Computed properties of Cd6As3Sb (R-3m)

The starting structure is that of Cd3As2 (Pn-3m), with 1/4 of the As replaced by Sb in one ordered arrangement.

The geometry is from PBEsol (GPAW, 550 eV cutoff) under symmetry constraints. Values from the machine-learned potential MACE-MPA-0 follow a separate relaxation.

Computing times, on virtual CPUs of a shared server
Method | k-points | One run
PBEsol (GPAW) | 5×5×5 | 2.6 min on 2 CPUs
revTPSS (VASP) | 5×5×5 | not given
MACE-MPA-0 | n/a | under 1 s on 1 CPU
One run is the wall time to compute the 10-atom cell from scratch, at fixed geometry with those k-points, plus any analysis of its bands, orbitals and charges, which differs between methods.

A machine-learned potential finds that this structure, once disturbed, distorts and gains at least 103 meV per atom. The density of states is a broadened average over interpolated bands, and can be 20% or more from the value at the Fermi level itself.

The crystal is trigonal (R-3m). Its primitive cell in JSON:
{"lattice_angstrom": [[4.6223, 2.6687, 3.5486], [-4.6223, 2.6687, 3.5486], [0.0, -5.3374, 3.5486]], "species": ["As", "As", "As", "Cd", "Cd", "Cd", "Cd", "Cd", "Cd", "Sb"], "fractional": [[0.0, 0.0, 0.5], [0.0, 0.5, 0.0], [0.5, 0.0, 0.0], [0.7482, 0.7482, 0.2251], [0.2251, 0.7482, 0.7482], [0.2518, 0.2518, 0.7749], [0.7749, 0.2518, 0.2518], [0.2518, 0.7749, 0.2518], [0.7482, 0.2251, 0.7482], [0.5, 0.5, 0.5]]}

At 0 K, MACE-MPA-0 finds it unstable, with imaginary vibration at the zone centre (down to 58i cm⁻¹). In PBEsol it is unstable against its elements.

Property | PBEsol | MACE-MPA-0
Formation energy (eV/atom) | 0.128 | 0.071
Volume per atom (Å³) | 26.26 | 28.13
Bulk modulus (GPa) | n/a | 41
Density of states at E_F (states/eV per atom) | 0.26 | n/a

It has no band gap in PBEsol, and the states at the Fermi level are mainly As p, Sb p and Cd s.